Relaxed structures: TiMoC

The amount of O in TiMoC was varied, by putting it in place of one C atom in cells of 27 and 12 atoms. In each cell the atoms and the lattice relaxed.

O substituting for C in TiMoC (P3m1), 11.1% O, relaxed in PBEsol (VASP):
{"group": "R3m", "cell": {"a": 8.976, "c": 14.26}, "sites": [["C", "3a", 0, 0, 0.3333], ["C", "3a", 0, 0, 0.6674], ["C", "18c", 0.0002, 0.3331, 0], ["Mo", "9b", 0.1079, 0.554, 0.5811], ["Mo", "9b", 0.1108, 0.2217, 0.2487], ["Mo", "9b", 0.111, 0.2221, 0.5831], ["O", "3a", 0, 0, 0.0087], ["Ti", "9b", 0.2208, 0.4416, 0.751], ["Ti", "9b", 0.2217, 0.1109, 0.4167], ["Ti", "9b", 0.222, 0.444, 0.4163]]}

O substituting for C in TiMoC (P3m1), 25% O, relaxed in PBEsol (VASP):
12
Lattice="-2.999 0.0006 -4.714 2.999 0.0006 -4.714 2.999 -5.1949 0.0005" pbc="T T T"
C 1.498 -2.594 -9.424
Ti 1.511 -4.32 -5.888
Ti 4.487 -4.32 -5.888
Ti 0 -1.737 -5.894
Ti 2.999 -1.75 -5.906
C 1.501 -2.595 -4.71
C 0 -0.001 -4.716
Mo 2.999 -3.469 -3.533
Mo 0 -3.432 -3.494
Mo -1.474 -0.875 -3.511
Mo 1.474 -0.875 -3.511
O 0 -0.001 -0.092
